Crystal record: TlIn3As4 (P3m1)

This crystal was modelled from TlIn3N4 (P3m1; itself made from InN by substitution) by replacing N by As.

Structure relaxed by PBEsol in the program VASP. Relaxed separately: the machine-learned potential SevenNet-0.

Computing times, on virtual CPUs of a shared server
Method | k-points | One run
PBEsol (VASP) | 8×8×2 | 2.3 min on 1 CPU
SevenNet-0 | n/a | under 1 s on 1 CPU
One run is the wall time to compute the 8-atom cell from scratch, at fixed geometry with those k-points, plus any analysis of its bands, orbitals and charges, which differs between methods.

The crystal is trigonal (P3m1). Its primitive cell in POSCAR format:
TlIn3As4
1.0
2.1611 -3.7431 0
-4.3222 0 0
0 0 -14.2063
As In Tl
4 3 1
Direct
0 0 0.5579
0.6667 0.3333 0.8149
0 0 0.0625
0.6667 0.3333 0.3103
0.6667 0.3333 0.0011
0 0 0.2488
0.6667 0.3333 0.4967
0 0 0.7478

Tl has 4 As at 2.67 to 2.70 Å; In has 4 As at 2.64 to 2.65 Å.

At 0 K, SevenNet-0 finds no imaginary vibration in a supercell of 32 atoms.

Method | Formation energy (eV/atom) | Volume per atom (Å³) | Bulk modulus (GPa)
PBEsol | −0.096 | 28.73 | n/a
SevenNet-0 | −0.150 | 30.45 | 42

It has no band gap in PBEsol.